Crystal record: FePtPdNi (Cmmm)

The starting structure is that of NiFe (P4/mmm), with 1/2 of the Ni replaced by Pd and 1/2 of the Fe replaced by Pt in one ordered arrangement.

How was it computed?
PBE: plane-wave DFT (VASP), gave the structure
PET-OMat-S: machine-learned potential, relaxed for itself
LAK: meta-GGA DFT (VASP), at the PBE geometry

Computing times, on virtual CPUs of a shared server
Method | k-points | One run
PBE (VASP) | 6×6×13 | 3.7 min on 6 CPUs
LAK (VASP) | 6×6×13 | 11 min on 16 CPUs
PET-OMat-S | n/a | under 1 s on 1 CPU
One run is the wall time to compute the 8-atom cell from scratch, at fixed geometry with those k-points, plus any analysis of its bands, orbitals and charges, which differs between methods.

The spins were started parallel, and another order may lie lower.

What does the calculation predict?
Method | Formation energy (eV/atom) | Spin moment per atom (μB) | Volume per atom (Å³) | Bulk modulus (GPa)
PBE | −0.065 | 1.06 | 13.69 | n/a
PET-OMat-S | −0.074 | n/a | 13.63 | 157
LAK | n/a | 1.16 | n/a | n/a

It has no band gap in PBE, and the states at the Fermi level are mainly Ni d, Pt d and Fe d. The force field EAM disagrees on the bulk modulus, giving 197 GPa. Local-orbital PBE in the program CP2K has no result, as it failed a test of convergence.

What is known of its stability?
At 0 K, PET-OMat-S finds no imaginary vibration in a supercell of 32 atoms.

Where are the atoms?
The crystal is orthorhombic (Cmmm). Its primitive cell in JSON:
{"lattice_angstrom": [[-6.5819, -0.0013, 0.0], [2.3112, -6.1628, 0.0], [0.0, 0.0, 2.6998]], "species": ["Fe", "Fe", "Ni", "Ni", "Pd", "Pd", "Pt", "Pt"], "fractional": [[0.2317, 0.2317, 0.0], [0.7683, 0.7683, 0.0], [0.1193, 0.8807, 0.5], [0.8807, 0.1193, 0.5], [0.3796, 0.6204, 0.5], [0.6204, 0.3796, 0.5], [0.0, 0.5, 0.0], [0.5, 0.0, 0.0]]}